Relaxed structures: SrNi4O8

In SrNi4O8, one Ni atom in 8 (site 1 of 2) was replaced by Pd or Pt. All runs used one cell of 26 atoms, in which the atoms and the lattice relaxed.

Pd substituting for Ni (site 1 of 2) in SrNi4O8 (R-3m), 1 in 8, spin-polarized, relaxed in r2SCAN:
{"group": "C2/m", "cell": {"a": 9.978, "b": 5.652, "c": 12.366, "beta": 107.2}, "sites": [["Ni", "2a", 0, 0, 0], ["Ni", "2b", 0, 0.5, 0], ["Ni", "2d", 0, 0.5, 0.5], ["Ni", "4e", 0.25, 0.25, 0], ["Ni", "4f", 0.25, 0.25, 0.5], ["O", "4i", 0.1354, 0, 0.9226], ["O", "4i", 0.1375, 0.5, 0.424], ["O", "4i", 0.1404, 0, 0.4161], ["O", "4i", 0.1511, 0.5, 0.9129], ["O", "8j", 0.1063, 0.2639, 0.591], ["O", "8j", 0.1185, 0.2628, 0.0812], ["Pd", "2c", 0, 0, 0.5], ["Sr", "4i", 0.241, 0, 0.2478]]}

Pd substituting for Ni (site 1 of 2) in SrNi4O8 (R-3m), 1 in 8, spin-polarized, relaxed in PBEsol:
{"group": "C2/m", "cell": {"a": 10.015, "b": 5.644, "c": 12.197, "beta": 106.98}, "sites": [["Ni", "2a", 0, 0, 0], ["Ni", "2c", 0, 0, 0.5], ["Ni", "2d", 0, 0.5, 0.5], ["Ni", "4e", 0.25, 0.25, 0], ["Ni", "4f", 0.25, 0.25, 0.5], ["O", "4i", 0.1352, 0.5, 0.4201], ["O", "4i", 0.1386, 0, 0.9238], ["O", "4i", 0.1411, 0.5, 0.9159], ["O", "4i", 0.1504, 0, 0.4136], ["O", "8j", 0.107, 0.237, 0.0913], ["O", "8j", 0.1141, 0.2441, 0.5806], ["Pd", "2b", 0, 0.5, 0], ["Sr", "4i", 0.2431, 0.5, 0.7472]]}

Pt substituting for Ni (site 1 of 2) in SrNi4O8 (R-3m), 1 in 8, spin-polarized, relaxed in r2SCAN:
{"group": "R-3", "cell": {"a": 5.733, "c": 35.566}, "sites": [["Ni", "3a", 0, 0, 0], ["Ni", "9d", 0, 0.5, 0.5], ["Ni", "9e", 0, 0.5, 0], ["O", "6c", 0, 0, 0.1413], ["O", "6c", 0, 0, 0.3599], ["O", "18f", 0.0064, 0.4889, 0.8627], ["O", "18f", 0.0193, 0.5096, 0.3605], ["Pt", "3b", 0, 0, 0.5], ["Sr", "6c", 0, 0, 0.2504]]}

Pt substituting for Ni (site 1 of 2) in SrNi4O8 (R-3m), 1 in 8, spin-polarized, relaxed in PBEsol:
{"group": "R-3", "cell": {"a": 5.734, "c": 35.046}, "sites": [["Ni", "3b", 0, 0, 0.5], ["Ni", "9d", 0, 0.5, 0.5], ["Ni", "9e", 0, 0.5, 0], ["O", "6c", 0, 0, 0.1399], ["O", "6c", 0, 0, 0.3587], ["O", "18f", 0.0064, 0.5165, 0.3629], ["O", "18f", 0.0127, 0.5063, 0.8605], ["Pt", "3a", 0, 0, 0], ["Sr", "6c", 0, 0, 0.2492]]}
